Relaxed structures: CsLi2Cl3

In CsLi2Cl3, one Li atom in 8 was replaced by Mn, Zn or Cd. All runs used one cell of 24 atoms, in which the atoms and the lattice relaxed.

CsLi2Cl3 (Cmcm), relaxed in PBEsol (GPAW):
{"group": "Cmcm", "cell": {"a": 9.514, "b": 11.427, "c": 5.77}, "sites": [["Cl", "4c", 0, 0.1009, 0.25], ["Cl", "8g", 0.2112, 0.3875, 0.25], ["Cs", "4c", 0, 0.3228, 0.75], ["Li", "8e", 0.1596, 0, 0]]}

Mn substituting for Li in CsLi2Cl3 (Cmcm), 1 in 8, spin-polarized, relaxed in PBEsol (GPAW):
24
Lattice="-7.5412 -0.0559 5.6602 1.7405 -7.4322 5.7853 7.6333 -0.0172 5.7853" pbc="T T T"
Cl 0.868 -0.784 1.39
Li -0.981 -1.198 2.846
Cl -0.65 -2.966 4.28
Cs 2.901 -2.198 4.26
Li -0.885 -1.208 5.723
Mn 3.025 -5.816 5.785
Li 6.65 -1.255 5.785
Cs -1.322 -5.118 7.085
Cl 2.068 -4.401 7.226
Cl -2.651 -1.376 7.165
Cl 4.85 -1.379 7.219
Cl 0.976 -0.744 7.152
Li 2.719 -6.286 8.549
Li -0.854 -1.3 8.6
Cl -2.921 -6.485 10.005
Cl 4.466 -6.035 10.015
Cl -0.606 -3.092 10.011
Cl 0.887 -6.722 10.079
Cs 3.038 -2.533 10.146
Li 2.738 -6.272 11.508
Cs -0.964 -5.175 12.971
Cl 2.578 -4.534 13.001
Li 2.728 -6.293 14.467
Cl 0.873 -6.837 15.841

Zn substituting for Li in CsLi2Cl3 (Cmcm), 1 in 8, spin-polarized, relaxed in PBEsol (GPAW):
24
Lattice="-7.452 -0.1237 5.6027 1.743 -7.3297 5.8441 7.7939 0.1795 6.0565" pbc="T T T"
Cl 0.911 -0.513 1.347
Li -0.834 -1.136 2.889
Cl -0.345 -2.936 4.244
Cs 3.225 -2.26 4.55
Li -0.669 -1.264 5.774
Zn 2.282 -5.634 5.967
Li 6.778 -0.934 5.992
Cs -1.424 -5.074 7.013
Cl -2.466 -1.644 7.158
Cl 1.122 -0.736 7.296
Cl 3.149 -4.149 7.643
Cl 5.116 -1.03 7.585
Li -0.727 -1.384 8.659
Li 2.875 -6.106 8.856
Cl -3.314 -6.026 10.09
Cl 0.995 -6.613 10.267
Cl 4.632 -6.123 10.321
Cl -0.385 -2.957 10.292
Cs 3.186 -2.115 10.441
Li 2.834 -6.15 11.728
Cs -0.897 -5.009 13.128
Cl 2.655 -4.37 13.152
Li 2.715 -6.133 14.635
Cl 0.735 -6.756 15.752

Cd substituting for Li in CsLi2Cl3 (Cmcm), 1 in 8, spin-polarized, relaxed in PBEsol (GPAW):
24
Lattice="-7.7647 0.0985 5.9125 1.7096 -7.4308 5.7282 7.6249 0.0126 5.7282" pbc="T T T"
Cl 0.832 -0.613 1.579
Li -1.163 -1.063 2.904
Cs 2.814 -2.076 4.248
Cl -0.846 -2.889 4.277
Cd 3.026 -5.775 5.728
Li 6.721 -1.125 5.728
Li -1.06 -1.19 5.82
Cl 4.825 -1.162 7.034
Cs -1.542 -4.99 7.192
Cl 0.85 -0.744 7.171
Cl -2.764 -1.365 7.364
Cl 1.734 -4.238 7.475
Li 2.38 -6.093 8.683
Li -0.913 -1.262 8.737
Cl -2.95 -6.588 9.894
Cl 4.265 -5.948 10.003
Cl 0.653 -6.66 10.198
Cs 2.972 -2.505 10.177
Cl -0.651 -2.882 10.335
Li 2.562 -6.214 11.549
Cs -1.088 -5.047 13.121
Cl 2.437 -4.495 13.094
Li 2.721 -6.364 14.414
Cl 0.785 -6.648 15.79
